NbVNi6 (P-6m2)

This crystal was derived from VNi3 (P63/mmc) by replacing 50% of the V by Nb in an ordered pattern.

How was it computed?
Structure relaxed by r2SCAN in our DFT code. Relaxed separately: the hybrid HSE06 (our DFT code) and PBEsol (our DFT code).

Computing times, on virtual CPUs of a shared AMD EPYC server
Method | k-points | One run
r2SCAN (our DFT code) | 9×9×9 | 64 s on 1 CPU
PBEsol (our DFT code) | 9×9×9 | 39 s on 1 CPU
r2SCAN+rVV10 (VASP) | 9×9×9 | not given
mBEEF (VASP) | 9×9×9 | not given
HSE06 (our DFT code) | 7×7×7 | 1.9 min on 6 CPUs
HSEsol (our DFT code) | 7×7×7 | 87 s on 6 CPUs
RPA@r2SCAN (VASP) | n/a | not given
One run is the wall time to compute the 8-atom cell from scratch, at fixed geometry with those k-points, plus any analysis of its bands, orbitals and charges, which differs between methods. The RPA's time for a cell covers about twenty starts of its program, on the primitive cell and several k-meshes, which count as one run.

The properties listed below are for a state with no moment on Ni. HSE06 tends to make a metal's bands too wide and its moments too large, so a GGA is often nearer to measurement. The density of states is a broadened average over interpolated bands, and can be 20% or more from the value at the Fermi level itself.

Where are the atoms?
data_NbVNi6
_symmetry_space_group_name_H-M 'P-6m2'
_symmetry_Int_Tables_number 187
_cell_length_a 5.022
_cell_length_b 5.022
_cell_length_c 4.202
_cell_angle_alpha 90
_cell_angle_beta 90
_cell_angle_gamma 120
loop_
_atom_site_label
_atom_site_fract_x
_atom_site_fract_y
_atom_site_fract_z
Nb1 0.3333 0.6667 0.5
V1 0.6667 0.3333 0
Ni1 0.3338 0.1669 0.5
Ni2 0.1617 0.3233 0

What does the calculation predict?
Property | Method and value
Formation energy (eV/atom) | r2SCAN gives −0.219, HSE06 gives −0.143, PBEsol gives −0.270
Volume per atom (Å³) | r2SCAN gives 11.47, HSE06 gives 11.38, PBEsol gives 11.36
Bulk modulus (GPa) | r2SCAN gives 233, HSE06 gives 232, PBEsol gives 237
Density of states within 0.4 eV of E_F (states/eV per atom) | r2SCAN gives 0.73, HSE06 gives 0.37, PBEsol gives 0.78
Shear modulus (GPa) | r2SCAN gives 101, HSE06 gives 104, PBEsol gives 103

It has no band gap in r2SCAN, and the states at the Fermi level are mainly Ni d and V d. It has none in HSE06 or HSEsol either. The machine-learned potential SevenNet-l3i5 disagrees on the shear modulus, giving 53 GPa.

What is known of its stability?
At 0 K, PBEsol finds no imaginary vibration at the zone centre. Its r2SCAN energy of mixing from VNi3 and NbNi3 in the P63/mmc structure is +15 meV/atom. The RPA's numerical error is about 5 meV per atom in a crystal with a clear gap and 15 in one without, or at times three times that, so it doesn't resolve smaller differences. Its formation energies count from magnetic elements whose own energies can be 0.1 to 0.2 eV per atom off. In RPA@r2SCAN (VASP), at the r2SCAN geometry, this crystal's formation energy from the elements is −0.197 eV/atom, and its energy of mixing from VNi3 and NbNi3 in the P63/mmc structure is 35.1 meV/atom.